Relaxed structures: Pd12Se15Cl

A second Cl atom was put on Se sites at different distances from the first, in Cl-doped Pd3Se4. All runs used one cell of 28 atoms, in which the atoms and the lattice relaxed.

Pd12Se15Cl (Pm), relaxed in r2SCAN:
{"group": "Pm", "cell": {"a": 7.477, "b": 7.425, "c": 10.577, "beta": 90.49}, "sites": [["Cl", "1a", 0.2469, 0, 0.8781], ["Pd", "1a", 0.0007, 0, 0.4984], ["Pd", "1a", 0.2464, 0, 0.129], ["Pd", "1a", 0.5215, 0, 0.7408], ["Pd", "1a", 0.7485, 0, 0.1262], ["Pd", "1b", 0.2469, 0.5, 0.6262], ["Pd", "1b", 0.5078, 0.5, 0.9978], ["Pd", "1b", 0.7491, 0.5, 0.6239], ["Pd", "1b", 0.9955, 0.5, 0.2501], ["Pd", "2c", 0.4975, 0.2512, 0.3751], ["Pd", "2c", 0.9983, 0.2515, 0.8768], ["Se", "1a", 0.2666, 0, 0.366], ["Se", "1a", 0.7262, 0, 0.3659], ["Se", "1a", 0.7733, 0, 0.8878], ["Se", "1b", 0.2304, 0.5, 0.8659], ["Se", "1b", 0.2662, 0.5, 0.3861], ["Se", "1b", 0.7283, 0.5, 0.3854], ["Se", "1b", 0.7703, 0.5, 0.8651], ["Se", "2c", 0.496, 0.2296, 0.1358], ["Se", "2c", 0.4985, 0.2715, 0.6131], ["Se", "2c", 0.9984, 0.229, 0.1153], ["Se", "2c", 0.999, 0.2686, 0.6374]]}

Pd12Se15Cl (Pm), relaxed in PBEsol:
{"group": "Pm", "cell": {"a": 7.414, "b": 7.354, "c": 10.472, "beta": 90.67}, "sites": [["Cl", "1a", 0.246, 0, 0.8779], ["Pd", "1a", 0.0009, 0, 0.4982], ["Pd", "1a", 0.2461, 0, 0.1279], ["Pd", "1a", 0.5163, 0, 0.7433], ["Pd", "1a", 0.7483, 0, 0.1261], ["Pd", "1b", 0.2473, 0.5, 0.6261], ["Pd", "1b", 0.5082, 0.5, 0.9979], ["Pd", "1b", 0.7496, 0.5, 0.6243], ["Pd", "1b", 0.9947, 0.5, 0.2505], ["Pd", "2c", 0.4975, 0.2511, 0.375], ["Pd", "2c", 0.9995, 0.2506, 0.8767], ["Se", "1a", 0.2672, 0, 0.3655], ["Se", "1a", 0.7263, 0, 0.3656], ["Se", "1a", 0.7735, 0, 0.8874], ["Se", "1b", 0.2306, 0.5, 0.8661], ["Se", "1b", 0.2663, 0.5, 0.3862], ["Se", "1b", 0.728, 0.5, 0.3856], ["Se", "1b", 0.7719, 0.5, 0.8651], ["Se", "2c", 0.4962, 0.2293, 0.1355], ["Se", "2c", 0.4986, 0.2717, 0.6135], ["Se", "2c", 0.9983, 0.229, 0.1153], ["Se", "2c", 0.9994, 0.2688, 0.6372]]}

Pd6Se7Cl (Pm), close pair, relaxed in r2SCAN:
{"group": "Pm", "cell": {"a": 7.432, "b": 7.465, "c": 10.594, "beta": 90.01}, "sites": [["Cl", "1a", 0.2369, 0, 0.8815], ["Cl", "1a", 0.763, 0, 0.8814], ["Pd", "1a", 0, 0, 0.5012], ["Pd", "1a", 0.2462, 0, 0.1295], ["Pd", "1a", 0.4998, 0, 0.7326], ["Pd", "1a", 0.7537, 0, 0.1295], ["Pd", "1b", 0, 0.5, 0.2501], ["Pd", "1b", 0.249, 0.5, 0.6249], ["Pd", "1b", 0.5, 0.5, 0.9997], ["Pd", "1b", 0.751, 0.5, 0.6249], ["Pd", "2c", 0.5, 0.2513, 0.3741], ["Pd", "2c", 0, 0.2568, 0.8781], ["Se", "1a", 0.2692, 0, 0.3661], ["Se", "1a", 0.7308, 0, 0.3661], ["Se", "1b", 0.2328, 0.5, 0.8659], ["Se", "1b", 0.2684, 0.5, 0.3862], ["Se", "1b", 0.7317, 0.5, 0.3863], ["Se", "1b", 0.7672, 0.5, 0.8659], ["Se", "2c", 0, 0.2689, 0.6392], ["Se", "2c", 0.5, 0.2279, 0.1354], ["Se", "2c", 0.5, 0.2718, 0.6112], ["Se", "2c", 0, 0.2317, 0.1161]]}

Pd6Se7Cl (Pm), close pair, relaxed in PBEsol:
{"group": "Pm", "cell": {"a": 7.365, "b": 7.393, "c": 10.482, "beta": 90.01}, "sites": [["Cl", "1a", 0.236, 0, 0.1196], ["Cl", "1a", 0.7639, 0, 0.1196], ["Pd", "1a", 0, 0, 0.4994], ["Pd", "1a", 0.246, 0, 0.8714], ["Pd", "1a", 0.4999, 0, 0.2633], ["Pd", "1a", 0.7541, 0, 0.8714], ["Pd", "1b", 0.0002, 0.5, 0.7498], ["Pd", "1b", 0.2487, 0.5, 0.3746], ["Pd", "1b", 0.4998, 0.5, 0.0007], ["Pd", "1b", 0.7513, 0.5, 0.3746], ["Pd", "2c", 0.5001, 0.2512, 0.6261], ["Pd", "2c", 0.9999, 0.2539, 0.1219], ["Se", "1a", 0.2698, 0, 0.6342], ["Se", "1a", 0.7303, 0, 0.6342], ["Se", "1b", 0.2305, 0.5, 0.1338], ["Se", "1b", 0.2689, 0.5, 0.6134], ["Se", "1b", 0.7313, 0.5, 0.6134], ["Se", "1b", 0.7693, 0.5, 0.1338], ["Se", "2c", 0, 0.2314, 0.8839], ["Se", "2c", 0.5, 0.2277, 0.8652], ["Se", "2c", 0.5, 0.2717, 0.3882], ["Se", "2c", 0, 0.2689, 0.3613]]}

Pd6Se7Cl (P21/m), middle pair, relaxed in r2SCAN:
{"group": "P2_1/m", "cell": {"a": 7.583, "b": 7.367, "c": 10.555, "beta": 90.25}, "sites": [["Cl", "2e", 0.2961, 0.75, 0.5193], ["Pd", "2b", 0.5, 0, 0], ["Pd", "2c", 0, 0, 0.5], ["Pd", "2e", 0, 0.75, 0.1227], ["Pd", "2e", 0.2461, 0.25, 0.2499], ["Pd", "2e", 0.2537, 0.75, 0.7536], ["Pd", "2e", 0.4658, 0.25, 0.6355], ["Se", "2e", 0.2113, 0.25, 0.4883], ["Se", "2e", 0.2668, 0.75, 0.9892], ["Se", "2e", 0.2701, 0.25, 0.0095], ["Se", "4f", 0.0036, 0.5205, 0.7357], ["Se", "4f", 0.4981, 0.0198, 0.2365]]}

Pd6Se7Cl (P21/m), middle pair, relaxed in PBEsol:
{"group": "P2_1/m", "cell": {"a": 7.535, "b": 7.291, "c": 10.421, "beta": 90.69}, "sites": [["Cl", "2e", 0.2142, 0.25, 0.4845], ["Pd", "2a", 0, 0, 0], ["Pd", "2d", 0.5, 0, 0.5], ["Pd", "2e", 0.0273, 0.75, 0.3686], ["Pd", "2e", 0.2487, 0.25, 0.2475], ["Pd", "2e", 0.2523, 0.75, 0.7499], ["Pd", "2e", 0.4983, 0.25, 0.8783], ["Se", "2e", 0.2294, 0.75, 0.9905], ["Se", "2e", 0.2321, 0.25, 0.0106], ["Se", "2e", 0.2873, 0.75, 0.5108], ["Se", "4f", 0.0003, 0.5212, 0.7621], ["Se", "4f", 0.4978, 0.021, 0.2633]]}

Pd6Se7Cl (Pm), far pair, relaxed in r2SCAN:
{"group": "Pm", "cell": {"a": 7.508, "b": 7.394, "c": 10.588, "beta": 90.0}, "sites": [["Cl", "1a", 0.241, 0, 0.1234], ["Cl", "1a", 0.741, 0, 0.6267], ["Pd", "1a", 0.02, 0, 0.4937], ["Pd", "1a", 0.2448, 0, 0.8728], ["Pd", "1a", 0.5201, 0, 0.2562], ["Pd", "1a", 0.7448, 0, 0.8772], ["Pd", "1b", 0.0044, 0.5, 0.7472], ["Pd", "1b", 0.2471, 0.5, 0.3726], ["Pd", "1b", 0.5044, 0.5, 0.0029], ["Pd", "1b", 0.7471, 0.5, 0.3774], ["Pd", "2c", 0.4957, 0.2528, 0.6264], ["Pd", "2c", 0.9958, 0.2528, 0.1236], ["Se", "1a", 0.27, 0, 0.6364], ["Se", "1a", 0.77, 0, 0.1136], ["Se", "1b", 0.229, 0.5, 0.134], ["Se", "1b", 0.267, 0.5, 0.6141], ["Se", "1b", 0.729, 0.5, 0.616], ["Se", "1b", 0.7671, 0.5, 0.1359], ["Se", "2c", 0.4939, 0.229, 0.865], ["Se", "2c", 0.4986, 0.2702, 0.3882], ["Se", "2c", 0.9939, 0.229, 0.885], ["Se", "2c", 0.9986, 0.2702, 0.3618]]}

Pd6Se7Cl (Pm), far pair, relaxed in PBEsol:
{"group": "Pm", "cell": {"a": 7.452, "b": 7.307, "c": 10.485, "beta": 90.0}, "sites": [["Cl", "1a", 0.2405, 0, 0.877], ["Cl", "1a", 0.7405, 0, 0.373], ["Pd", "1a", 0.016, 0, 0.5033], ["Pd", "1a", 0.245, 0, 0.126], ["Pd", "1a", 0.5161, 0, 0.7466], ["Pd", "1a", 0.745, 0, 0.124], ["Pd", "1b", 0.0039, 0.5, 0.2534], ["Pd", "1b", 0.2476, 0.5, 0.627], ["Pd", "1b", 0.5039, 0.5, 0.9967], ["Pd", "1b", 0.7476, 0.5, 0.623], ["Pd", "2c", 0.4967, 0.2519, 0.3733], ["Pd", "2c", 0.9967, 0.2518, 0.8767], ["Se", "1a", 0.2701, 0, 0.3629], ["Se", "1a", 0.7701, 0, 0.8871], ["Se", "1b", 0.2289, 0.5, 0.8658], ["Se", "1b", 0.2681, 0.5, 0.3862], ["Se", "1b", 0.7289, 0.5, 0.3842], ["Se", "1b", 0.7681, 0.5, 0.8638], ["Se", "2c", 0.4945, 0.229, 0.1348], ["Se", "2c", 0.4987, 0.2701, 0.6121], ["Se", "2c", 0.9945, 0.229, 0.1152], ["Se", "2c", 0.9987, 0.2701, 0.6379]]}
